Relaxed structures: BaMgZn2

The amount of Ag in BaMgZn2 was varied, by putting it in place of one Mg atom in cells of 32 and 16 atoms. In each cell the atoms and the lattice relaxed.

BaMgZn2 (R-3m), relaxed in PBEsol:
{"group": "R-3m", "cell": {"a": 4.611, "c": 17.37}, "sites": [["Ba", "3a", 0, 0, 0], ["Mg", "3b", 0, 0, 0.5], ["Zn", "6c", 0, 0, 0.1922]]}

BaMgZn2 (R-3m), relaxed in HSE06:
{"group": "R-3m", "cell": {"a": 4.711, "c": 17.904}, "sites": [["Ba", "3a", 0, 0, 0], ["Mg", "3b", 0, 0, 0.5], ["Zn", "6c", 0, 0, 0.1913]]}

Ag substituting for Mg in BaMgZn2 (R-3m), 12.5% Ag, relaxed in r2SCAN:
{"group": "R-3m", "cell": {"a": 9.252, "c": 35.578}, "sites": [["Ag", "3b", 0, 0, 0.5], ["Ba", "6c", 0, 0, 0.249], ["Ba", "18h", 0.0027, 0.5014, 0.2497], ["Mg", "3a", 0, 0, 0], ["Mg", "9d", 0, 0.5, 0.5], ["Mg", "9e", 0, 0.5, 0], ["Zn", "6c", 0, 0, 0.153], ["Zn", "6c", 0, 0, 0.345], ["Zn", "18h", 0.0002, 0.5001, 0.6545], ["Zn", "18h", 0.0065, 0.5033, 0.155]]}

Ag substituting for Mg in BaMgZn2 (R-3m), 12.5% Ag, relaxed in PBEsol:
{"group": "R-3m", "cell": {"a": 9.194, "c": 34.591}, "sites": [["Ag", "3b", 0, 0, 0.5], ["Ba", "6c", 0, 0, 0.2486], ["Ba", "18h", 0.0031, 0.5015, 0.2498], ["Mg", "3a", 0, 0, 0], ["Mg", "9d", 0, 0.5, 0.5], ["Mg", "9e", 0, 0.5, 0], ["Zn", "6c", 0, 0, 0.1519], ["Zn", "6c", 0, 0, 0.3454], ["Zn", "18h", 0, 0.5, 0.6536], ["Zn", "18h", 0.0075, 0.5037, 0.1542]]}

Ag substituting for Mg in BaMgZn2 (R-3m), 12.5% Ag, relaxed in HSE06:
{"group": "R-3m", "cell": {"a": 9.392, "c": 35.713}, "sites": [["Ag", "3a", 0, 0, 0], ["Ba", "6c", 0, 0, 0.251], ["Ba", "18h", 0.002, 0.501, 0.7499], ["Mg", "3b", 0, 0, 0.5], ["Mg", "9d", 0, 0.5, 0.5], ["Mg", "9e", 0, 0.5, 0], ["Zn", "6c", 0, 0, 0.1549], ["Zn", "6c", 0, 0, 0.3471], ["Zn", "18h", 0.0001, 0.5, 0.1542], ["Zn", "18h", 0.0067, 0.5034, 0.6549]]}

Ag substituting for Mg in BaMgZn2 (R-3m), 25% Ag, relaxed in r2SCAN:
{"group": "R-3m", "cell": {"a": 9.219, "c": 17.762}, "sites": [["Ag", "3a", 0, 0, 0], ["Ba", "3b", 0, 0, 0.5], ["Ba", "9d", 0, 0.5, 0.5], ["Mg", "9e", 0, 0.5, 0], ["Zn", "6c", 0, 0, 0.307], ["Zn", "18h", 0.0067, 0.5034, 0.6903]]}

Ag substituting for Mg in BaMgZn2 (R-3m), 25% Ag, relaxed in PBEsol:
{"group": "R-3m", "cell": {"a": 9.162, "c": 17.26}, "sites": [["Ag", "3a", 0, 0, 0], ["Ba", "3b", 0, 0, 0.5], ["Ba", "9d", 0, 0.5, 0.5], ["Mg", "9e", 0, 0.5, 0], ["Zn", "6c", 0, 0, 0.3056], ["Zn", "18h", 0.0076, 0.5038, 0.6923]]}

Ag substituting for Mg in BaMgZn2 (R-3m), 25% Ag, relaxed in HSE06:
{"group": "R-3m", "cell": {"a": 9.36, "c": 17.844}, "sites": [["Ag", "3a", 0, 0, 0], ["Ba", "3b", 0, 0, 0.5], ["Ba", "9d", 0, 0.5, 0.5], ["Mg", "9e", 0, 0.5, 0], ["Zn", "6c", 0, 0, 0.3068], ["Zn", "18h", 0.007, 0.5035, 0.6907]]}
